Relaxed structures: V3Au

In V3Au, one Au atom in 8 was replaced by Li or Zn. All runs used one cell of 32 atoms, in which the atoms and the lattice relaxed.

V3Au (Pm-3n), relaxed in r2SCAN+D3(BJ):
{"group": "Pm-3n", "cell": {"a": 4.812}, "sites": [["Au", "2a", 0, 0, 0], ["V", "6c", 0, 0.5, 0.25]]}

V3Au (Pm-3n), relaxed in HISS:
{"group": "Pm-3n", "cell": {"a": 4.821}, "sites": [["Au", "2a", 0, 0, 0], ["V", "6c", 0, 0.5, 0.25]]}

Li substituting for Au in V3Au (Pm-3n), 1 in 8, relaxed in r2SCAN:
{"group": "Im-3", "cell": {"a": 9.645}, "sites": [["Au", "6b", 0, 0, 0.5], ["Au", "8c", 0.25, 0.25, 0.25], ["Li", "2a", 0, 0, 0], ["V", "24g", 0, 0.2404, 0.1253], ["V", "24g", 0, 0.2524, 0.376]]}

Li substituting for Au in V3Au (Pm-3n), 1 in 8, relaxed in PBEsol:
{"group": "Im-3", "cell": {"a": 9.583}, "sites": [["Au", "6b", 0, 0, 0.5], ["Au", "8c", 0.25, 0.25, 0.25], ["Li", "2a", 0, 0, 0], ["V", "24g", 0, 0.2419, 0.1249], ["V", "24g", 0, 0.252, 0.3752]]}

Li substituting for Au in V3Au (Pm-3n), 1 in 8, relaxed in r2SCAN+D3(BJ):
{"group": "Im-3", "cell": {"a": 9.587}, "sites": [["Au", "6b", 0, 0, 0.5], ["Au", "8c", 0.25, 0.25, 0.25], ["Li", "2a", 0, 0, 0], ["V", "24g", 0, 0.2405, 0.1249], ["V", "24g", 0, 0.2522, 0.3757]]}

Li substituting for Au in V3Au (Pm-3n), 1 in 8, relaxed in HSE06:
{"group": "Im-3", "cell": {"a": 9.611}, "sites": [["Au", "6b", 0, 0, 0.5], ["Au", "8c", 0.25, 0.25, 0.25], ["Li", "2a", 0, 0, 0], ["V", "24g", 0, 0.2356, 0.125], ["V", "24g", 0, 0.2513, 0.3784]]}

Li substituting for Au in V3Au (Pm-3n), 1 in 8, relaxed in HISS:
{"group": "Im-3", "cell": {"a": 9.585}, "sites": [["Au", "6b", 0, 0, 0.5], ["Au", "8c", 0.25, 0.25, 0.25], ["Li", "2a", 0, 0, 0], ["V", "24g", 0, 0.2331, 0.1239], ["V", "24g", 0, 0.2506, 0.3789]]}

Zn substituting for Au in V3Au (Pm-3n), 1 in 8, relaxed in r2SCAN:
{"group": "Im-3", "cell": {"a": 9.653}, "sites": [["Au", "6b", 0, 0, 0.5], ["Au", "8c", 0.25, 0.25, 0.25], ["V", "24g", 0, 0.2416, 0.1261], ["V", "24g", 0, 0.2523, 0.3764], ["Zn", "2a", 0, 0, 0]]}

Zn substituting for Au in V3Au (Pm-3n), 1 in 8, relaxed in PBEsol:
{"group": "Im-3", "cell": {"a": 9.59}, "sites": [["Au", "6b", 0, 0, 0.5], ["Au", "8c", 0.25, 0.25, 0.25], ["V", "24g", 0, 0.2428, 0.1258], ["V", "24g", 0, 0.252, 0.3759], ["Zn", "2a", 0, 0, 0]]}

Zn substituting for Au in V3Au (Pm-3n), 1 in 8, relaxed in r2SCAN+D3(BJ):
{"group": "Im-3", "cell": {"a": 9.596}, "sites": [["Au", "6b", 0, 0, 0.5], ["Au", "8c", 0.25, 0.25, 0.25], ["V", "24g", 0, 0.2419, 0.1258], ["V", "24g", 0, 0.2521, 0.3762], ["Zn", "2a", 0, 0, 0]]}

Zn substituting for Au in V3Au (Pm-3n), 1 in 8, relaxed in HSE06:
{"group": "Im-3", "cell": {"a": 9.623}, "sites": [["Au", "6b", 0, 0, 0.5], ["Au", "8c", 0.25, 0.25, 0.25], ["V", "24g", 0, 0.239, 0.1262], ["V", "24g", 0, 0.2516, 0.3779], ["Zn", "2a", 0, 0, 0]]}

Zn substituting for Au in V3Au (Pm-3n), 1 in 8, relaxed in HISS:
{"group": "Im-3", "cell": {"a": 9.611}, "sites": [["Au", "6b", 0, 0, 0.5], ["Au", "8c", 0.25, 0.25, 0.25], ["V", "24g", 0, 0.2459, 0.1271], ["V", "24g", 0, 0.2516, 0.3751], ["Zn", "2a", 0, 0, 0]]}
